Relaxed structures: ScPdAg

In ScPdAg, a fraction x of the Ag atoms was replaced by Au. Every composition used one cell of 12 atoms with 4 of these sites, and the atoms and the lattice relaxed.

ScPdAg (Fmm2), relaxed in r2SCAN-L (VASP):
{"group": "Fmm2", "cell": {"a": 4.896, "b": 4.899, "c": 8.976}, "sites": [["Ag", "4a", 0, 0, 0.6768], ["Pd", "4a", 0, 0, 0.3508], ["Sc", "4a", 0, 0, 0.0001]]}

ScPdAg (Fmm2), relaxed in r2SCAN+SOC (our DFT code):
{"group": "Fmm2", "cell": {"a": 4.871, "b": 4.872, "c": 8.922}, "sites": [["Ag", "4a", 0, 0, 0.6771], ["Pd", "4a", 0, 0, 0.3504], ["Sc", "4a", 0, 0, 0.0002]]}

Sc4Pd4Ag3Au (Imm2), relaxed in PBEsol (our DFT code):
{"group": "Imm2", "cell": {"a": 4.838, "b": 9.68, "c": 8.789}, "sites": [["Ag", "2b", 0, 0.5, 0.1766], ["Ag", "4d", 0, 0.2481, 0.6785], ["Au", "2a", 0, 0, 0.1717], ["Pd", "2a", 0, 0, 0.8453], ["Pd", "2b", 0, 0.5, 0.85], ["Pd", "4d", 0, 0.2515, 0.3509], ["Sc", "2a", 0, 0, 0.4967], ["Sc", "2b", 0, 0.5, 0.5046], ["Sc", "4d", 0, 0.2477, 0.0036]]}

Sc2Pd2AgAu (Amm2), relaxed in PBEsol (our DFT code):
{"group": "Amm2", "cell": {"a": 4.842, "b": 4.84, "c": 8.767}, "sites": [["Ag", "2b", 0.5, 0, 0.1799], ["Au", "2a", 0, 0, 0.6711], ["Pd", "2a", 0, 0, 0.3457], ["Pd", "2b", 0.5, 0, 0.8522], ["Sc", "2a", 0, 0, 0.0003], ["Sc", "2b", 0.5, 0, 0.5063]]}

Sc2Pd2AgAu (Amm2), relaxed in r2SCAN-L (VASP):
{"group": "Amm2", "cell": {"a": 4.909, "b": 4.905, "c": 8.914}, "sites": [["Ag", "2b", 0.5, 0, 0.8199], ["Au", "2a", 0, 0, 0.3303], ["Pd", "2a", 0, 0, 0.6541], ["Pd", "2b", 0.5, 0, 0.1457], ["Sc", "2a", 0, 0, 0.0008], ["Sc", "2b", 0.5, 0, 0.4938]]}

Sc2Pd2AgAu (Amm2), relaxed in r2SCAN+SOC (our DFT code):
{"group": "Amm2", "cell": {"a": 4.878, "b": 4.875, "c": 8.851}, "sites": [["Ag", "2b", 0.5, 0, 0.8196], ["Au", "2a", 0, 0, 0.33], ["Pd", "2a", 0, 0, 0.6546], ["Pd", "2b", 0.5, 0, 0.1466], ["Sc", "2a", 0, 0, 0.0007], ["Sc", "2b", 0.5, 0, 0.4931]]}

Sc2Pd2AgAu (Amm2), relaxed in HSE06 (our DFT code):
{"group": "Amm2", "cell": {"a": 4.886, "b": 4.883, "c": 8.919}, "sites": [["Ag", "2b", 0.5, 0, 0.8202], ["Au", "2a", 0, 0, 0.33], ["Pd", "2a", 0, 0, 0.6526], ["Pd", "2b", 0.5, 0, 0.1459], ["Sc", "2a", 0, 0, 0.0014], ["Sc", "2b", 0.5, 0, 0.4945]]}

Sc4Pd4AgAu3 (Imm2), relaxed in PBEsol (our DFT code):
{"group": "Imm2", "cell": {"a": 4.849, "b": 9.703, "c": 8.734}, "sites": [["Ag", "2b", 0, 0.5, 0.1794], ["Au", "2a", 0, 0, 0.1744], ["Au", "4d", 0, 0.2468, 0.6723], ["Pd", "2a", 0, 0, 0.8486], ["Pd", "2b", 0, 0.5, 0.8521], ["Pd", "4d", 0, 0.2515, 0.3469], ["Sc", "2a", 0, 0, 0.5017], ["Sc", "2b", 0, 0.5, 0.5103], ["Sc", "4d", 0, 0.2479, 0.0029]]}

ScPdAu (I4mm), relaxed in r2SCAN (our DFT code):
{"group": "I4mm", "cell": {"a": 3.465, "c": 8.776}, "sites": [["Au", "2a", 0, 0, 0.3267], ["Pd", "2a", 0, 0, 0.651], ["Sc", "2a", 0, 0, 0.9946]]}

ScPdAu (started in I4mm), relaxed in PBEsol (our DFT code):
{"group": "Fmm2", "cell": {"a": 4.857, "b": 4.858, "c": 8.702}, "sites": [["Au", "4a", 0, 0, 0.6739], ["Pd", "4a", 0, 0, 0.3483], ["Sc", "4a", 0, 0, 0.0056]]}

ScPdAu (I4mm), relaxed in r2SCAN+SOC (our DFT code):
{"group": "I4mm", "cell": {"a": 3.462, "c": 8.755}, "sites": [["Au", "2a", 0, 0, 0.3267], ["Pd", "2a", 0, 0, 0.6517], ["Sc", "2a", 0, 0, 0.9939]]}

ScPdAu (started in I4mm), relaxed in HSE06 (our DFT code):
{"group": "Fmm2", "cell": {"a": 4.898, "b": 4.899, "c": 8.825}, "sites": [["Au", "4a", 0, 0, 0.6731], ["Pd", "4a", 0, 0, 0.3497], ["Sc", "4a", 0, 0, 0.0049]]}
